Relaxed structures: Ba3Sr2In4

Films of Ba3Sr2In4 with (10-11) faces were cut to different thicknesses. Each has the bulk's composition, and bare surfaces. Indices refer to the conventional cell of the ordered crystal (P-3m1). The in-plane lattice was held at the bulk's, and all atoms relaxed.

Ba3Sr2In4 (P-3m1), relaxed in PBEsol:
{"group": "P-3m1", "cell": {"a": 5.84, "c": 10.916}, "sites": [["Ba", "1a", 0, 0, 0], ["Ba", "2d", "1/3", "2/3", 0.4156], ["In", "2c", 0, 0, 0.3492], ["In", "2d", "1/3", "2/3", 0.1022], ["Sr", "2d", "1/3", "2/3", 0.7911]]}

Ba3Sr2In4 (P-3m1), relaxed in r2SCAN+D3(BJ)-ATM:
{"group": "P-3m1", "cell": {"a": 5.916, "c": 11.064}, "sites": [["Ba", "1a", 0, 0, 0], ["Ba", "2d", "1/3", "2/3", 0.414], ["In", "2c", 0, 0, 0.3529], ["In", "2d", "1/3", "2/3", 0.1], ["Sr", "2d", "1/3", "2/3", 0.7907]]}

The (10-11) surface of Ba3Sr2In4 (P-3m1), 4.6 Å film, relaxed in r2SCAN:
9
Lattice="5.9549 0 0 -2.9774 12.2856 0 0 0 16.9977" pbc="T T F"
Sr 2.977 12.145 6.527
In 0 3.554 7.242
Ba 0 7.15 7.197
In 0 10.913 8.149
Ba 2.977 2.172 8.499
In 2.977 5.717 8.848
In 0 0.791 9.756
Ba 2.977 9.48 9.8
Sr 0 4.485 10.471

The (10-11) surface of Ba3Sr2In4 (P-3m1), 4.6 Å film, relaxed in PBEsol:
9
Lattice="5.8405 0 0 -2.9202 12.0312 0 0 0 16.9977" pbc="T T F"
Sr 2.92 11.863 6.57
In 0 3.504 7.244
Ba 0 7.052 7.207
In 0 10.696 8.262
Ba 2.92 2.127 8.499
In 2.92 5.59 8.736
In 0 0.75 9.754
Ba 2.92 9.234 9.791
Sr 0 4.422 10.427

The (10-11) surface of Ba3Sr2In4 (P-3m1), 9.2 Å film, relaxed in r2SCAN:
18
Lattice="5.9549 0 0 -2.9774 12.2856 0 0 0 21.5871" pbc="T T F"
Ba 0 8.026 6.311
In 2.977 6.065 6.731
In 0 4.6 7.085
Ba 2.977 2.867 7.966
Sr 2.977 11.713 8.113
In 0 10.115 9.361
Ba 2.977 7.98 9.593
In 0 2.341 10.108
Sr 0 5.721 10.3
Sr 2.977 0.795 11.287
In 2.977 4.175 11.479
Ba 2.977 10.822 11.994
In 0 8.687 12.226
Sr 2.977 7.089 13.474
Ba 0 3.649 13.621
In 2.977 1.917 14.502
In 0 0.452 14.857
Ba 0 10.776 15.276

The (10-11) surface of Ba3Sr2In4 (P-3m1), 9.2 Å film, relaxed in PBEsol:
18
Lattice="5.8405 0 0 -2.9202 12.0312 0 0 0 21.5871" pbc="T T F"
Ba 0 7.774 6.412
In 2.92 5.83 6.907
In 0 4.352 7.159
Ba 2.92 2.649 8.031
Sr 2.92 11.458 8.132
In 0 9.878 9.379
Ba 2.92 7.813 9.648
In 0 2.288 10.178
Sr 0 5.637 10.257
Sr 2.92 0.744 11.33
In 2.92 4.093 11.409
Ba 2.92 10.599 11.939
In 0 8.534 12.208
Sr 2.92 6.955 13.455
Ba 0 3.732 13.557
In 2.92 2.03 14.428
In 0 0.551 14.68
Ba 0 10.638 15.175

The (10-11) surface of Ba3Sr2In4 (P-3m1), 13.8 Å film, relaxed in r2SCAN:
27
Lattice="5.9549 0 0 -2.9774 12.2856 0 0 0 26.1766" pbc="T T F"
Ba 0 6.598 5.905
In 0 3.011 7.087
Sr 2.977 11.498 7.219
In 2.977 4.94 7.456
Ba 2.977 1.533 8.509
In 0 9.963 8.622
Ba 2.977 7.995 9.288
Sr 0 5.451 9.465
In 0 2.163 10.326
In 2.977 4.333 10.716
Ba 2.977 11.069 11.437
In 0 8.506 11.45
Sr 2.977 1.637 12.955
Ba 0 4.344 13.088
Sr 2.977 7.052 13.221
In 0 0.183 14.726
Ba 0 9.906 14.74
In 2.977 4.355 15.461
In 0 6.526 15.851
Sr 0 3.237 16.712
Ba 2.977 0.694 16.888
In 2.977 11.011 17.555
Ba 2.977 7.156 17.668
In 2.977 3.749 18.721
Sr 0 9.476 18.958
In 0 5.678 19.09
Ba 0 2.091 20.272

The (10-11) surface of Ba3Sr2In4 (P-3m1), 13.8 Å film, relaxed in PBEsol:
27
Lattice="5.8405 0 0 -2.9202 12.0312 0 0 0 26.1766" pbc="T T F"
Ba 0 6.494 6.033
In 0 2.962 7.192
Sr 2.92 11.243 7.3
In 2.92 4.802 7.53
Ba 2.92 1.455 8.598
In 0 9.725 8.7
Ba 2.92 7.807 9.352
Sr 0 5.378 9.535
In 0 2.112 10.387
In 2.92 4.225 10.768
Ba 2.92 10.812 11.442
In 0 8.336 11.507
Sr 2.92 1.544 12.931
Ba 0 4.254 13.088
Sr 2.92 6.965 13.245
In 0 0.173 14.669
Ba 0 9.727 14.735
In 2.92 4.284 15.408
In 0 6.397 15.79
Sr 0 3.13 16.642
Ba 2.92 0.702 16.824
In 2.92 10.815 17.476
Ba 2.92 7.054 17.578
In 2.92 3.707 18.646
Sr 0 9.297 18.877
In 0 5.547 18.985
Ba 0 2.014 20.144

The (10-11) surface of Ba3Sr2In4 (P-3m1), 18.4 Å film, relaxed in r2SCAN:
36
Lattice="5.9549 0 0 -2.9774 12.2856 0 0 0 30.766" pbc="T T F"
Ba 0 6.985 5.956
In 0 3.549 7.06
Sr 2.977 12.019 7.057
In 2.977 5.326 7.388
Ba 2.977 1.928 8.179
In 0 10.494 8.346
Ba 2.977 8.428 8.93
Sr 0 5.755 9.746
In 0 2.362 10.102
In 2.977 4.446 10.671
In 0 9 10.99
Ba 2.977 11.232 11.178
Sr 2.977 1.52 12.409
Sr 2.977 7.149 13.023
Ba 0 3.878 13.373
Ba 0 9.894 14.335
In 0 0.331 14.381
In 2.977 4.292 15.249
In 0 6.569 15.517
Ba 2.977 0.967 16.431
In 2.977 10.53 16.385
Ba 2.977 6.983 17.393
Sr 0 3.712 17.743
Sr 0 9.341 18.357
Ba 2.977 11.915 19.588
In 2.977 1.861 19.776
In 0 6.415 20.095
In 2.977 8.499 20.664
Sr 2.977 5.105 21.02
Ba 0 2.433 21.836
In 2.977 0.367 22.42
Ba 0 8.932 22.587
In 0 5.535 23.378
In 2.977 7.311 23.706
Sr 2.977 11.127 23.709
Ba 2.977 3.875 24.81

The (10-11) surface of Ba3Sr2In4 (P-3m1), 18.4 Å film, relaxed in PBEsol:
36
Lattice="5.8405 0 0 -2.9202 12.0312 0 0 0 30.766" pbc="T T F"
Ba 0 6.934 6.177
In 0 3.49 7.214
Sr 2.92 11.76 7.227
In 2.92 5.199 7.531
Ba 2.92 1.869 8.362
In 0 10.261 8.504
Ba 2.92 8.233 9.089
Sr 0 5.662 9.865
In 0 2.303 10.241
In 2.92 4.36 10.815
In 0 8.808 11.121
Ba 2.92 10.983 11.292
Sr 2.92 1.459 12.497
Sr 2.92 7.081 13.149
Ba 0 3.854 13.388
In 0 0.422 14.44
Ba 0 9.722 14.368
In 2.92 4.181 15.223
In 0 6.455 15.543
In 2.92 10.214 16.326
Ba 2.92 0.914 16.398
Ba 2.92 6.782 17.378
Sr 0 3.555 17.617
Sr 0 9.177 18.269
Ba 2.92 11.684 19.474
In 2.92 1.828 19.645
In 0 6.276 19.951
In 2.92 8.333 20.525
Sr 2.92 4.974 20.901
Ba 0 2.403 21.677
In 2.92 0.375 22.262
Ba 0 8.767 22.404
In 0 5.437 23.235
Sr 2.92 10.907 23.539
In 2.92 7.145 23.552
Ba 2.92 3.702 24.589

The (10-11) surface of Ba3Sr2In4 (P-3m1), 18.4 Å film, relaxed in r2SCAN+D3(BJ)-ATM:
36
Lattice="5.916 0 0 -2.958 12.1922 0 0 0 30.766" pbc="T T F"
Ba 0 6.961 5.988
Sr 2.958 11.867 7.038
In 0 3.491 7.098
In 2.958 5.246 7.417
Ba 2.958 1.859 8.243
In 0 10.346 8.338
Ba 2.958 8.332 8.981
Sr 0 5.717 9.752
In 0 2.348 10.15
In 2.958 4.414 10.697
In 0 8.931 11.026
Ba 2.958 11.142 11.206
Sr 2.958 1.519 12.464
Sr 2.958 7.116 13.062
Ba 0 3.876 13.372
Ba 0 9.832 14.339
In 0 0.357 14.399
In 2.958 4.251 15.245
In 0 6.528 15.521
Ba 2.958 0.946 16.427
In 2.958 10.421 16.367
Ba 2.958 6.902 17.393
Sr 0 3.662 17.704
Sr 0 9.259 18.302
Ba 2.958 11.828 19.56
In 2.958 1.847 19.74
In 0 6.364 20.069
In 2.958 8.431 20.616
Sr 2.958 5.061 21.014
Ba 0 2.446 21.785
In 2.958 0.433 22.428
Ba 0 8.92 22.523
In 0 5.532 23.349
In 2.958 7.287 23.668
Sr 2.958 11.103 23.727
Ba 2.958 3.818 24.778
